Relaxed structures: MnPd2Sn

In MnPd2Sn, every Pd atom was replaced by Ag, Pt or Au. Each began in the structure of MnPd2Sn, and the atoms and the lattice relaxed within its symmetry.

MnPd2Sn (Fm-3m), spin-polarized, relaxed in r2SCAN (VASP):
{"group": "Fm-3m", "cell": {"a": 6.396}, "sites": [["Mn", "4a", 0, 0, 0], ["Pd", "8c", 0.25, 0.25, 0.25], ["Sn", "4b", 0, 0, 0.5]]}

MnPd2Sn (Fm-3m), spin-polarized, relaxed in LDA (GPAW):
{"group": "Fm-3m", "cell": {"a": 6.251}, "sites": [["Mn", "4a", 0, 0, 0], ["Pd", "8c", 0.25, 0.25, 0.25], ["Sn", "4b", 0, 0, 0.5]]}

MnPd2Sn (Fm-3m), spin-polarized, relaxed in OFR2 (VASP):
{"group": "Fm-3m", "cell": {"a": 6.34}, "sites": [["Mn", "4a", 0, 0, 0], ["Pd", "8c", 0.25, 0.25, 0.25], ["Sn", "4b", 0, 0, 0.5]]}

MnAg2Sn (Fm-3m), spin-polarized, unstable to distortion according to a learned potential, relaxed in r2SCAN (VASP):
{"group": "Fm-3m", "cell": {"a": 6.662}, "sites": [["Ag", "8c", 0.25, 0.25, 0.25], ["Mn", "4a", 0, 0, 0], ["Sn", "4b", 0, 0, 0.5]]}

MnAg2Sn (Fm-3m), spin-polarized, unstable to distortion according to a learned potential, relaxed in LDA (GPAW):
{"group": "Fm-3m", "cell": {"a": 6.469}, "sites": [["Ag", "8c", 0.25, 0.25, 0.25], ["Mn", "4a", 0, 0, 0], ["Sn", "4b", 0, 0, 0.5]]}

MnAg2Sn (Fm-3m), spin-polarized, unstable to distortion according to a learned potential, relaxed in OFR2 (VASP):
{"group": "Fm-3m", "cell": {"a": 6.591}, "sites": [["Ag", "8c", 0.25, 0.25, 0.25], ["Mn", "4a", 0, 0, 0], ["Sn", "4b", 0, 0, 0.5]]}

MnPt2Sn (Fm-3m), spin-polarized, unstable to distortion according to a learned potential, relaxed in PBEsol (VASP):
{"group": "Fm-3m", "cell": {"a": 6.359}, "sites": [["Mn", "4a", 0, 0, 0], ["Pt", "8c", 0.25, 0.25, 0.25], ["Sn", "4b", 0, 0, 0.5]]}

MnPt2Sn (Fm-3m), spin-polarized, unstable to distortion according to a learned potential, relaxed in LDA (GPAW):
{"group": "Fm-3m", "cell": {"a": 6.297}, "sites": [["Mn", "4a", 0, 0, 0], ["Pt", "8c", 0.25, 0.25, 0.25], ["Sn", "4b", 0, 0, 0.5]]}

MnPt2Sn (Fm-3m), spin-polarized, unstable to distortion according to a learned potential, relaxed in OFR2 (VASP):
{"group": "Fm-3m", "cell": {"a": 6.376}, "sites": [["Mn", "4a", 0, 0, 0], ["Pt", "8c", 0.25, 0.25, 0.25], ["Sn", "4b", 0, 0, 0.5]]}

MnAu2Sn (Fm-3m), spin-polarized, relaxed in r2SCAN (VASP):
{"group": "Fm-3m", "cell": {"a": 6.685}, "sites": [["Au", "8c", 0.25, 0.25, 0.25], ["Mn", "4a", 0, 0, 0], ["Sn", "4b", 0, 0, 0.5]]}

MnAu2Sn (Fm-3m), spin-polarized, relaxed in LDA (GPAW):
{"group": "Fm-3m", "cell": {"a": 6.531}, "sites": [["Au", "8c", 0.25, 0.25, 0.25], ["Mn", "4a", 0, 0, 0], ["Sn", "4b", 0, 0, 0.5]]}

MnAu2Sn (Fm-3m), spin-polarized, relaxed in OFR2 (VASP):
{"group": "Fm-3m", "cell": {"a": 6.618}, "sites": [["Au", "8c", 0.25, 0.25, 0.25], ["Mn", "4a", 0, 0, 0], ["Sn", "4b", 0, 0, 0.5]]}

MnAg2Sn (Fm-3m), held on the lattice of MnPd2Sn, spin-polarized, relaxed in r2SCAN (VASP):
{"group": "Fm-3m", "cell": {"a": 6.396}, "sites": [["Ag", "8c", 0.25, 0.25, 0.25], ["Mn", "4a", 0, 0, 0], ["Sn", "4b", 0, 0, 0.5]]}

MnAg2Sn (Fm-3m), held on the lattice of MnPd2Sn, spin-polarized, relaxed in PBEsol (VASP):
{"group": "Fm-3m", "cell": {"a": 6.323}, "sites": [["Ag", "8c", 0.25, 0.25, 0.25], ["Mn", "4a", 0, 0, 0], ["Sn", "4b", 0, 0, 0.5]]}

MnAg2Sn (Fm-3m), held on the lattice of MnPd2Sn, spin-polarized, relaxed in LDA (GPAW):
{"group": "Fm-3m", "cell": {"a": 6.251}, "sites": [["Ag", "8c", 0.25, 0.25, 0.25], ["Mn", "4a", 0, 0, 0], ["Sn", "4b", 0, 0, 0.5]]}

MnAg2Sn (Fm-3m), held on the lattice of MnPd2Sn, spin-polarized, relaxed in OFR2 (VASP):
{"group": "Fm-3m", "cell": {"a": 6.34}, "sites": [["Ag", "8c", 0.25, 0.25, 0.25], ["Mn", "4a", 0, 0, 0], ["Sn", "4b", 0, 0, 0.5]]}
